Trigonal Ca2Rh3Pd from first principles

This crystal was derived from Ca2Rh3Ni (R-3m) by replacing Ni by Pd.

Method
r2SCAN: meta-GGA DFT (our DFT code), gave the structure
HSE06: hybrid DFT (our DFT code), relaxed for itself
PBEsol: plane-wave DFT (our DFT code), relaxed for itself
PET-OMat-S: machine-learned potential, relaxed for itself

Computing times, on virtual CPUs of a shared Intel Xeon server
Method | k-points | One run
r2SCAN (our DFT code) | 9×9×9 | 97 s on 1 CPU
PBEsol (our DFT code) | 9×9×9 | 74 s on 1 CPU
MGGAC (VASP) | 9×9×9 | not given
r2SCAN+rVV10 (our DFT code) | 9×9×9 | 2.4 min on 1 CPU
HSE06 (our DFT code) | 7×7×7 | 81 s on 6 CPUs
PET-OMat-S | n/a | under 1 s on 1 CPU
One run is the wall time to compute the 6-atom cell from scratch, at fixed geometry with those k-points, plus any analysis of its bands, orbitals and charges, which differs between methods.

HSE06 tends to make a metal's bands too wide and its moments too large, so a GGA is often nearer to measurement. The density of states is a broadened average over interpolated bands, and can be 20% or more from the value at the Fermi level itself.

Structure
{"space_group": "R-3m (No. 166, hexagonal axes)", "abc_angstrom": [5.3, 5.3, 13.188], "angles": [90, 90, 120], "sites": [["Ca", "6c", 0, 0, 0.3765], ["Pd", "3a", 0, 0, 0], ["Rh", "9d", 0, 0.5, 0.5]]}

Properties
Property | r2SCAN | HSE06 | PBEsol | PET-OMat-S
Formation energy (eV/atom) | −0.502 | −0.524 | −0.440 | −0.472
Volume per atom (Å³) | 17.82 | 17.80 | 17.45 | 18.26
Bulk modulus (GPa) | n/a | 126 | 134 | 116
Density of states at E_F (states/eV per atom) | 0.81 | 0.60 | 0.88 | n/a
Shear modulus (GPa) | n/a | 52 | 58 | 54
Debye temperature from elasticity (K) | n/a | 331 | 349 | 340
Highest phonon at Γ (cm⁻¹) | 260 | 257 | 270 | 252

It has no band gap in r2SCAN, and the states at the Fermi level are mainly Rh d. It has none in HSE06 either.

Stability
At 0 K, r2SCAN finds no imaginary vibration at the zone centre.